Crystal record: MgBeCd4S6 (Cm)

This crystal was built from MgHg2S3 (Cmc21) by replacing 50% of the Mg by Be in an ordered pattern, then replacing Hg by Cd.

HSE06: hybrid DFT (VASP), gave the structure
r2SCAN: meta-GGA DFT (VASP), relaxed for itself
PET-MAD-S 1.6: machine-learned potential, relaxed for itself

Computing times, on virtual CPUs of a shared Intel Xeon server
Method | k-points | One run
HSE06 (VASP) | 3×3×3 | not given
r2SCAN (VASP) | 5×5×4 | not given
TASK (GPAW) | 5×5×4 | 7.5 min on 2 CPUs
revTPSS (VASP) | 5×5×4 | not given
r2SCANh (VASP) | 3×3×2 | not given
PET-MAD-S 1.6 | n/a | under 1 s on 1 CPU
One run is the wall time to compute the 12-atom cell from scratch, at fixed geometry with those k-points, plus any analysis of its bands, orbitals and charges, which differs between methods. Semilocal runs correct the energies, forces and stresses of HSE06 (VASP) for a coarse k-mesh, and a single run's time leaves them out.

The formation energy's elemental references include the S8 molecule. The HSE06 k-mesh is coarse, which can put its gap about 0.05 eV off.

The crystal is monoclinic (Cm). Its primitive cell in POSCAR format:
MgBeCd4S6
1.0
6.0134 -3.4735 -0.0018
6.0134 3.4735 0.0018
0 0.0034 6.5241
Be Mg S Cd
1 1 6 4
Direct
0.165 0.835 0.0042
0.8478 0.1522 0.5008
0.1546 0.8454 0.6778
0.8776 0.1224 0.1252
0.4583 0.833 0.1098
0.5099 0.167 0.6125
0.167 0.5417 0.1098
0.833 0.4901 0.6125
0.4827 0.8341 0.4998
0.5042 0.1661 0.0031
0.1659 0.5173 0.4998
0.8339 0.4958 0.0031

Mg has 4 S at 2.41 to 2.46 Å; Be has 4 S at 2.13 to 2.15 Å; Cd has 4 S at 2.52 to 2.58 Å.

Property | HSE06 | r2SCAN | PET-MAD-S 1.6
Band gap (eV) | 2.93 | 2.36 | n/a
Formation energy (eV/atom) | −0.928 | −0.993 | −1.031
Volume per atom (Å³) | 22.71 | 22.70 | 22.61
Bulk modulus (GPa) | n/a | n/a | 65
Harmonic-mean electron mass (m_e) | 0.221 | 0.220 | n/a
Harmonic-mean hole mass (m_e) | 0.55 | 0.55 | n/a

In HSE06 the gap is direct; the valence edge is mainly S p; the conduction edge is mainly S s and Cd s.

At 0 K, PET-MAD-S 1.6 finds no imaginary vibration at the zone centre.